Computed properties of Ru2Pd5Ge2Si2 (P3m1)

Ru2Pd5Ge2Si2 was modelled from Ru2Ni5Ge2Si2 (P3m1; itself made from Ni7Ge4 by substitution) by replacing Ni by Pd.

Method
The geometry is from PBEsol (VASP, 500 eV cutoff) under symmetry constraints. Values from the machine-learned potential MACE-MPA-0 follow a separate relaxation.

Computing times, on virtual CPUs of a shared Intel Xeon server
Method | k-points | One run
PBEsol (VASP) | 10×10×3 | 2.2 min on 2 CPUs
LAK (VASP) | 10×10×3 | 3.7 min on 6 CPUs
MACE-MPA-0 | n/a | under 1 s on 1 CPU
One run is the wall time to compute the 11-atom cell from scratch, at fixed geometry with those k-points, plus any analysis of its bands, orbitals and charges, which differs between methods.

A machine-learned potential finds that this structure, once disturbed, distorts and gains at least 85 meV per atom. The density of states is a broadened average over interpolated bands, and can be 20% or more from the value at the Fermi level itself.

Structure
data_Ru2Pd5Ge2Si2
_symmetry_space_group_name_H-M 'P3m1'
_symmetry_Int_Tables_number 156
_cell_length_a 4.112
_cell_length_b 4.112
_cell_length_c 11.204
_cell_angle_alpha 90
_cell_angle_beta 90
_cell_angle_gamma 120
loop_
_atom_site_label
_atom_site_fract_x
_atom_site_fract_y
_atom_site_fract_z
Si1 0.6667 0.3333 0.2606
Si2 0.3333 0.6667 0.0081
Pd1 0 0 0.8983
Pd2 0 0 0.1235
Pd3 0 0 0.6393
Pd4 0.6667 0.3333 0.5068
Pd5 0.3333 0.6667 0.7835
Ge1 0.6667 0.3333 0.7341
Ge2 0.3333 0.6667 0.4552
Ru1 0 0 0.3633
Ru2 0.3333 0.6667 0.2273

Properties
Formation energy (eV/atom): PBEsol gives −0.361, MACE-MPA-0 gives −0.338
Volume per atom (Å³): PBEsol gives 14.92, MACE-MPA-0 gives 15.46
Density of states within 0.4 eV of E_F (states/eV per atom): PBEsol gives 0.49

It has no band gap in PBEsol, and the states at the Fermi level are mainly Ru d and Pd d.

Stability
At 0 K, MACE-MPA-0 finds it unstable against strain.